Crystal record: Zr2GeSi3N8 (R-3m)

Zr2GeSi3N8 was modelled from Ge3Si3N8 (R-3m; itself made from Ge3N4 by substitution) by replacing 66.7% of the Ge by Zr in an ordered pattern.

PBEsol: plane-wave DFT (Quantum ESPRESSO), gave the structure
PET-OMat-S: machine-learned potential, relaxed for itself
r2SCAN: meta-GGA DFT (GPAW), at the PBEsol geometry
revPBE: plane-wave DFT (VASP), relaxed for itself

Computing times, on virtual CPUs of a shared server
Method | k-points | One run
PBEsol (Quantum ESPRESSO) | 5×5×5 | 3.4 min on 1 CPU
revPBE (VASP) | 5×5×5 | not given
r2SCAN (GPAW) | 5×5×5 | not given
PET-OMat-S | n/a | under 1 s on 1 CPU
One run is the wall time to compute the 14-atom cell from scratch, at fixed geometry with those k-points, plus any analysis of its bands, orbitals and charges, which differs between methods.

In PBEsol, the valence edge lies off the points of symmetry and was only roughly located, which at times puts the hole mass 10% or more off.

Trigonal, R-3m (No. 166, hexagonal axes), with a = 5.845 Å, c = 14.573 Å
N 18h (0.1861, 0.3722, 0.0735), 6c (0, 0, 0.2658)
Si 9e (0, 1/2, 0)
Ge 3b (0, 0, 1/2)
Zr 6c (0, 0, 0.1246)

Zr has 4 N at 2.03 to 2.06 Å; Si has 6 N at 1.92 to 1.95 Å; Ge has 6 N at 2.02 Å.

Property | Method and value
Band gap (eV) | PBEsol gives 2.21, r2SCAN gives 2.65, revPBE gives 2.20
Formation energy (eV/atom) | PBEsol gives −0.945, PET-OMat-S gives −0.793, revPBE gives −0.608
Volume per atom (Å³) | PBEsol gives 10.27, PET-OMat-S gives 10.57, revPBE gives 10.63
Bulk modulus (GPa) | PET-OMat-S gives 229
Harmonic-mean electron mass (m_e) | PBEsol gives 0.578, revPBE gives 0.558
Harmonic-mean hole mass (m_e) | PBEsol gives 1.22, revPBE gives 1.09

In PBEsol the gap is indirect; the valence edge is mainly N p; the conduction edge is mainly Ge s and N p. In GPAW, PBEsol gives a harmonic-mean hole mass of 1.05 m_e.

At 0 K, PET-OMat-S finds no imaginary vibration at the zone centre. Its PBEsol energy of mixing from Ge3Si3N8 and Zr3Si3N8 in the R-3m structure is +45 meV/atom.